Relaxed structures: AlN

Films of AlN with (110) faces were cut to different thicknesses. Each has the bulk's composition, and bare surfaces. The in-plane lattice was held at the bulk's, and all atoms relaxed.

The (110) surface of AlN (F-43m), 10.8 Å film, relaxed in PBEsol (GPAW):
14
Lattice="4.3877 0 0 0 3.1025 0 0 0 22.2862" pbc="T T F"
N 1.149 0 6.492
Al 2.028 1.551 6.684
Al 0.021 0 7.991
N 3.326 1.551 8.031
N 1.112 0 9.587
Al 2.212 1.551 9.601
Al 0.025 0 11.143
N 3.314 1.551 11.143
N 1.112 0 12.7
Al 2.212 1.551 12.685
Al 0.021 0 14.295
N 3.326 1.551 14.255
Al 2.028 1.551 15.602
N 1.149 0 15.794

The (110) surface of AlN (F-43m), 15.5 Å film, relaxed in PBEsol (GPAW):
20
Lattice="4.3877 0 0 0 3.1025 0 0 0 26.9293" pbc="T T F"
N 1.143 0 6.483
Al 2.022 1.551 6.676
Al 0.015 0 7.982
N 3.32 1.551 8.023
N 1.106 0 9.578
Al 2.206 1.551 9.594
Al 0.017 0 11.131
N 3.306 1.551 11.137
N 1.111 0 12.688
Al 2.208 1.551 12.69
Al 0.014 0 14.24
N 3.305 1.551 14.242
N 1.112 0 15.792
Al 2.21 1.551 15.798
Al 0.012 0 17.335
N 3.3 1.551 17.351
N 1.126 0 18.907
Al 2.208 1.551 18.947
Al 4.216 0 20.254
N 3.337 1.551 20.446

The (110) surface of AlN (F-43m), 20.1 Å film, relaxed in r2SCAN (VASP):
26
Lattice="4.3671 0 0 0 3.088 0 0 0 31.5724" pbc="T T F"
N 1.145 0 6.538
Al 2.011 1.544 6.714
Al 0.008 0 8.015
N 3.299 1.544 8.055
N 1.097 0 9.604
Al 2.192 1.544 9.62
Al 0.012 0 11.148
N 3.287 1.544 11.154
N 1.102 0 12.697
Al 2.193 1.544 12.698
Al 0.01 0 14.241
N 3.286 1.544 14.242
N 1.102 0 15.786
Al 2.194 1.544 15.786
Al 0.01 0 17.331
N 3.286 1.544 17.331
N 1.102 0 18.876
Al 2.193 1.544 18.874
Al 0.012 0 20.424
N 3.287 1.544 20.418
N 1.097 0 21.968
Al 2.192 1.544 21.952
N 3.299 1.544 23.517
Al 0.008 0 23.557
Al 2.011 1.544 24.858
N 1.145 0 25.034

The (110) surface of AlN (F-43m), 20.1 Å film, relaxed in PBEsol (GPAW):
26
Lattice="4.3877 0 0 0 3.1025 0 0 0 31.5724" pbc="T T F"
N 1.14 0 6.478
Al 2.019 1.551 6.67
Al 0.011 0 7.976
N 3.317 1.551 8.017
N 1.103 0 9.572
Al 2.203 1.551 9.588
Al 0.013 0 11.125
N 3.303 1.551 11.13
N 1.108 0 12.681
Al 2.205 1.551 12.682
Al 0.011 0 14.233
N 3.302 1.551 14.234
N 1.108 0 15.786
Al 2.205 1.551 15.786
Al 0.011 0 17.339
N 3.302 1.551 17.339
N 1.108 0 18.891
Al 2.205 1.551 18.89
Al 0.013 0 20.448
N 3.303 1.551 20.442
N 1.103 0 22
Al 2.203 1.551 21.984
Al 0.011 0 23.596
N 3.317 1.551 23.556
Al 2.019 1.551 24.902
N 1.14 0 25.094
